Relaxed structures: BiFeO3

In BiFeO3, every Fe atom was replaced by Al, Sc or Mn. Each began in the structure of BiFeO3, and the atoms and the lattice relaxed within its symmetry.

BiScO3 (R3c), relaxed in PBEsol (VASP):
{"group": "R3c", "cell": {"a": 5.718, "c": 14.319}, "sites": [["Bi", "6a", 0, 0, 0.4978], ["O", "18b", 0.0243, 0.4252, 0.0487], ["Sc", "6a", 0, 0, 0.2793]]}

BiScO3 (R3c), relaxed in r2SCAN+rVV10 (VASP):
{"group": "R3c", "cell": {"a": 5.742, "c": 14.302}, "sites": [["Bi", "6a", 0, 0, 0.4972], ["O", "18b", 0.0255, 0.4281, 0.0489], ["Sc", "6a", 0, 0, 0.2791]]}

BiMnO3 (R3), spin-polarized, not the ground state, relaxed in r2SCAN+rVV10 (VASP):
{"group": "R3", "cell": {"a": 5.56, "c": 13.587}, "sites": [["Bi", "3a", 0, 0, 0.007], ["Bi", "3a", 0, 0, 0.505], ["Mn", "3a", 0, 0, 0.2759], ["Mn", "3a", 0, 0, 0.7853], ["O", "9b", 0.0365, 0.5938, 0.5423], ["O", "9b", 0.0988, 0.3348, 0.3819]]}
